Computed properties of LaRu2Ga (Cmcm)

LaRu2Ga was built from LaRu2Si (Cmcm) by replacing Si by Ga.

How was it computed?
GPAW relaxed the cell in PBEsol, with GPAW's PBE PAW data sets, plane waves to 550 eV, Gaussian smearing of 0.1 eV. A copy was also relaxed with the machine-learned potential PET-MAD-S 1.6 and r2SCAN (VASP).

Computing times, on virtual CPUs of a shared AMD EPYC server
Method | k-points | One run
PBEsol (GPAW) | 8×8×8 | 31 min on 8 CPUs
r2SCAN (VASP) | 8×8×8 | not given
OFR2 (VASP) | 8×8×8 | not given
PET-MAD-S 1.6 | n/a | under 1 s on 1 CPU
One run is the wall time to compute the 8-atom cell from scratch, at fixed geometry with those k-points, plus any analysis of its bands, orbitals and charges, which differs between methods.

A machine-learned potential finds that this structure, once disturbed, distorts and gains at least 15 meV per atom. The density of states is a broadened average over interpolated bands, and can be 20% or more from the value at the Fermi level itself.

What does the calculation predict?
Method | Formation energy (eV/atom) | Volume per atom (Å³) | Bulk modulus (GPa) | Density of states at E_F (states/eV per atom)
PBEsol | −0.220 | 19.40 | n/a | 0.78
PET-MAD-S 1.6 | −0.332 | 20.02 | 113 | n/a
r2SCAN | −0.332 | 19.94 | n/a | 0.76

It has no band gap in PBEsol, and the states at the Fermi level are mainly Ru d.

What is known of its stability?
At 0 K, PET-MAD-S 1.6 finds no imaginary vibration in a supercell of 32 atoms.

Where are the atoms?
The crystal is orthorhombic, Cmcm (No. 63), with a = 4.327 Å, b = 16.652 Å, c = 4.309 Å. Its sites are Ga 4c (0, 0.6761, 1/4); Ru 4c (0, 0.5260, 1/4), 4c (0, 0.2513, 1/4); La 4c (0, 0.1074, 3/4).